Relaxed structures: CdB2PbO6

Biaxial strain was applied to CdB2PbO6 in the (10-10) plane. Positive strain is tensile. The atoms and the rest of the lattice relaxed, so that the only stress is the imposed one.

CdB2PbO6 (R-3), relaxed in r2SCAN:
{"group": "R-3", "cell": {"a": 4.934, "c": 16.085}, "sites": [["B", "6c", 0, 0, 0.2446], ["Cd", "3a", 0, 0, 0], ["O", "18f", 0.0085, 0.7255, 0.2459], ["Pb", "3b", 0, 0, 0.5]]}

CdB2PbO6 (R-3), relaxed in PBEsol:
{"group": "R-3", "cell": {"a": 4.941, "c": 16.025}, "sites": [["B", "6c", 0, 0, 0.2447], ["Cd", "3a", 0, 0, 0], ["O", "18f", 0.0058, 0.2822, 0.2461], ["Pb", "3b", 0, 0, 0.5]]}

CdB2PbO6 (R-3), -1.2% biaxial strain in the (10-10) plane, relaxed in r2SCAN:
{"group": "P-1", "cell": {"a": 4.875, "b": 4.959, "c": 6.01, "alpha": 114.29, "beta": 90.0, "gamma": 119.44}, "sites": [["B", "2i", 0.2445, 0.4906, 0.7345], ["Cd", "1a", 0, 0, 0], ["O", "2i", 0.0408, 0.5168, 0.2621], ["O", "2i", 0.255, 0.2202, 0.7382], ["O", "2i", 0.4808, 0.2258, 0.2609], ["Pb", "1f", 0.5, 0, 0.5]]}

CdB2PbO6 (R-3), -1.2% biaxial strain in the (10-10) plane, relaxed in PBEsol:
{"group": "P-1", "cell": {"a": 4.881, "b": 4.966, "c": 5.995, "alpha": 114.41, "beta": 90.0, "gamma": 119.43}, "sites": [["B", "2i", 0.2462, 0.491, 0.7348], ["Cd", "1a", 0, 0, 0], ["O", "2i", 0.0336, 0.7808, 0.2609], ["O", "2i", 0.2526, 0.774, 0.7398], ["O", "2i", 0.474, 0.5135, 0.2613], ["Pb", "1f", 0.5, 0, 0.5]]}

CdB2PbO6 (R-3), +1.2% biaxial strain in the (10-10) plane, relaxed in r2SCAN:
{"group": "P-1", "cell": {"a": 4.912, "b": 4.912, "c": 6.129, "alpha": 90.8, "beta": 113.58, "gamma": 118.9}, "sites": [["B", "2i", 0.4895, 0.2441, 0.7328], ["Cd", "1a", 0, 0, 0], ["O", "2i", 0.2201, 0.9659, 0.7373], ["O", "2i", 0.2239, 0.7468, 0.2631], ["O", "2i", 0.4819, 0.5209, 0.736], ["Pb", "1g", 0, 0.5, 0.5]]}

CdB2PbO6 (R-3), +1.2% biaxial strain in the (10-10) plane, relaxed in PBEsol:
{"group": "P-1", "cell": {"a": 4.917, "b": 4.918, "c": 6.113, "alpha": 90.81, "beta": 113.69, "gamma": 118.89}, "sites": [["B", "2i", 0.4898, 0.2441, 0.7333], ["Cd", "1a", 0, 0, 0], ["O", "2i", 0.2189, 0.967, 0.7382], ["O", "2i", 0.2241, 0.7493, 0.2622], ["O", "2i", 0.4852, 0.5229, 0.7369], ["Pb", "1g", 0, 0.5, 0.5]]}

CdB2PbO6 (R-3), +2.4% biaxial strain in the (10-10) plane, relaxed in r2SCAN:
{"group": "P-1", "cell": {"a": 4.892, "b": 4.893, "c": 6.188, "alpha": 91.54, "beta": 113.24, "gamma": 117.83}, "sites": [["B", "2i", 0.4896, 0.243, 0.7319], ["Cd", "1a", 0, 0, 0], ["O", "2i", 0.2228, 0.9684, 0.7371], ["O", "2i", 0.2228, 0.7484, 0.2636], ["O", "2i", 0.4801, 0.5206, 0.7341], ["Pb", "1g", 0, 0.5, 0.5]]}

CdB2PbO6 (R-3), +2.4% biaxial strain in the (10-10) plane, relaxed in PBEsol:
{"group": "P-1", "cell": {"a": 4.897, "b": 4.899, "c": 6.171, "alpha": 91.55, "beta": 113.34, "gamma": 117.81}, "sites": [["B", "2i", 0.4899, 0.243, 0.7325], ["Cd", "1a", 0, 0, 0], ["O", "2i", 0.2215, 0.9695, 0.738], ["O", "2i", 0.223, 0.751, 0.2627], ["O", "2i", 0.4835, 0.5225, 0.7351], ["Pb", "1g", 0, 0.5, 0.5]]}

CdB2PbO6 (R-3), +2.4% biaxial strain in the (10-10) plane, other dimensions held, relaxed in r2SCAN:
{"group": "P-1", "cell": {"a": 4.964, "b": 4.964, "c": 6.186, "alpha": 66.64, "beta": 66.64, "gamma": 61.18}, "sites": [["B", "2i", 0.2421, 0.243, 0.2688], ["Cd", "1a", 0, 0, 0], ["O", "2i", 0.0341, 0.4857, 0.736], ["O", "2i", 0.2527, 0.9621, 0.2641], ["O", "2i", 0.4833, 0.7452, 0.7345], ["Pb", "1h", 0.5, 0.5, 0.5]]}

CdB2PbO6 (R-3), +2.4% biaxial strain in the (10-10) plane, other dimensions held, relaxed in PBEsol:
{"group": "P-1", "cell": {"a": 4.971, "b": 4.971, "c": 6.169, "alpha": 66.54, "beta": 66.54, "gamma": 61.18}, "sites": [["B", "2i", 0.2422, 0.2433, 0.2681], ["Cd", "1a", 0, 0, 0], ["O", "2i", 0.0329, 0.4835, 0.737], ["O", "2i", 0.2501, 0.9634, 0.2631], ["O", "2i", 0.4813, 0.7478, 0.7355], ["Pb", "1h", 0.5, 0.5, 0.5]]}
